NiCuIn2 (C2/m)

NiCuIn2 was derived from NiAuIn2 (C2/m; itself made from NiIn by substitution) by replacing Au by Cu.

We optimised the atoms and lattice with plane-wave PBEsol, keeping the symmetry. For comparison we relaxed it with the machine-learned potential PET-OMat-S.

Computing times, on virtual CPUs of a shared Intel Xeon (Granite Rapids) server
Method | k-points | One run
PBEsol | 5×5×6 | 2 min on 2 CPUs
r2SCAN | 5×5×6 | 2.5 min on 2 CPUs
PET-OMat-S | n/a | under 1 s on 1 CPU
One run is the wall time to compute the 12-atom cell from scratch, at fixed geometry with those k-points, plus any analysis of its bands, orbitals and charges, which differs between methods.

The density of states is a broadened average over interpolated bands, and can be 20% or more from the value at the Fermi level itself. The properties listed below are for a state with no moment on Ni.

Property | Method and value
Formation energy (eV/atom) | PBEsol gives −0.136, PET-OMat-S gives −0.105
Volume per atom (Å³) | PBEsol gives 17.32, PET-OMat-S gives 18.19
Bulk modulus (GPa) | PET-OMat-S gives 87
Density of states within 0.4 eV of E_F (states/eV per atom) | PBEsol gives 0.37

It has no band gap in PBEsol, and the states at the Fermi level are mainly In p and Ni d.

At 0 K, PET-OMat-S finds no imaginary vibration in a supercell of 24 atoms.

{"space_group": "C2/m (No. 12)", "abc_angstrom": [10.339, 8.8, 5.202], "angles": [90, 118.55, 90], "sites": [["Ni", "4i", 0.7534, 0, 0.0079], ["Ni", "2d", 0, 0.5, 0.5], ["In", "8j", 0.3348, 0.245, 0.3216], ["In", "2a", 0, 0, 0], ["In", "2b", 0, 0.5, 0], ["Cu", "2c", 0, 0, 0.5], ["Cu", "4i", 0.2487, 0, 0.5011]]}